Relaxed structures: Sc2AlN3

One point defect at a time was put into Sc2AlN3: N vacancy (next to 6 Sc); Al-on-Sc antisite (site 1 of 2); H interstitial. The perfect cell has 36 atoms. Its lattice was held, and the atoms relaxed.

Sc2AlN3 (C2/m), relaxed in LDA (Quantum ESPRESSO):
{"group": "C2/m", "cell": {"a": 10.115, "b": 3.055, "c": 8.612, "beta": 115.28}, "sites": [["Al", "4i", 0.1679, 0.5, 0.0825], ["N", "2a", 0, 0, 0], ["N", "2c", 0, 0, 0.5], ["N", "4i", 0.1643, 0.5, 0.3238], ["N", "4i", 0.1788, 0.5, 0.8483], ["Sc", "4i", 0.0054, 0, 0.76], ["Sc", "4i", 0.1684, 0.5, 0.5866]]}

A neutral N vacancy (next to 6 Sc) in Sc2AlN3 (C2/m), 36-atom cell, relaxed in LDA (Quantum ESPRESSO):
{"group": "C2/m", "cell": {"a": 10.115, "b": 9.166, "c": 8.612, "beta": 115.28}, "sites": [["Al", "4i", 0.1675, 0.5, 0.0827], ["Al", "8j", 0.1688, 0.1681, 0.0822], ["N", "2a", 0, 0, 0], ["N", "4g", 0, 0.3315, 0], ["N", "4h", 0, 0.3312, 0.5], ["N", "4i", 0.1654, 0.5, 0.3231], ["N", "4i", 0.1804, 0.5, 0.8493], ["N", "8j", 0.1634, 0.1664, 0.3252], ["N", "8j", 0.1791, 0.1659, 0.8478], ["Sc", "4i", 0.0047, 0, 0.7656], ["Sc", "4i", 0.1682, 0.5, 0.5843], ["Sc", "8j", 0.0056, 0.3337, 0.7585], ["Sc", "8j", 0.1732, 0.1716, 0.5909]]}

A neutral Al-on-Sc antisite (site 1 of 2) in Sc2AlN3 (C2/m), 36-atom cell, relaxed in LDA (Quantum ESPRESSO):
36
Lattice="5.0576 -4.5828 0.0001 5.0576 4.5828 0.0001 -3.6781 0 7.7867" pbc="T T T"
Al 6.461 0.019 0.618
Al 1.399 1.528 0.638
Al 6.461 3.037 0.618
N 7.758 -1.531 1.173
N 2.701 0.003 1.173
N 7.752 1.528 1.185
Sc 4.145 1.528 1.849
Sc 4.124 -1.527 1.872
Sc 9.182 -0.001 1.872
N 5.535 -3.055 2.523
N 5.528 0.006 2.522
N 5.528 3.05 2.522
Sc 6.895 -1.53 3.226
Sc 1.838 0.003 3.226
Sc 6.89 1.528 3.23
N 3.221 -1.523 3.9
N -1.837 -0.005 3.9
N 3.195 1.528 3.95
Sc -0.465 -1.533 4.594
Sc 4.592 0.006 4.595
Sc -0.448 1.528 4.583
N 0.906 -3.055 5.267
N 0.935 0.036 5.294
N 0.935 3.019 5.294
Sc 2.316 -1.508 5.926
Sc -2.741 -0.019 5.925
Al 2.27 1.528 5.888
N -1.36 -1.585 6.59
N 3.698 0.057 6.59
N -1.312 1.528 6.607
Al 0.01 0.011 7.143
Al 5.007 1.528 7.136
Al 0.01 3.044 7.143
N 1.423 1.528 7.706
N 1.371 -1.518 7.784
N 1.371 4.574 7.784

A neutral H interstitial in Sc2AlN3 (C2/m), 36-atom cell, relaxed in LDA (Quantum ESPRESSO):
37
Lattice="5.0576 -4.5828 0.0001 5.0576 4.5828 0.0001 -3.6781 0 7.7867" pbc="T T T"
N 5.008 -1.492 0.034
N 10.047 0 0.022
N 5.008 1.492 0.034
Al 1.361 -1.516 0.693
Al 6.323 0 0.705
Al 1.361 1.516 0.693
N 7.693 -1.542 1.185
N 2.634 0 1.214
N 7.693 1.542 1.185
Sc 4.069 -1.525 1.939
Sc 9.122 0 1.885
Sc 4.069 1.525 1.939
N 5.475 -3.054 2.541
N 5.475 3.054 2.541
N 5.476 0 2.556
Sc 6.85 -1.53 3.248
Sc 6.85 1.53 3.248
Sc 1.783 0 3.256
N 3.175 -1.527 3.932
N 8.219 0 3.918
N 3.175 1.527 3.932
Sc 4.555 -3.068 4.573
Sc 4.571 0 4.579
Sc 4.555 3.068 4.573
N 0.855 -3.039 5.328
N 0.878 0 5.3
N 0.855 3.039 5.328
Sc 2.272 -1.542 5.914
Sc -2.806 0 5.944
Sc 2.272 1.542 5.914
N -1.352 -1.506 6.64
N 3.651 0 6.646
N -1.352 1.506 6.64
Al 0.026 -2.805 7.186
Al -0.076 0 7.171
Al 0.026 2.805 7.186
H 4.48 0 7.292
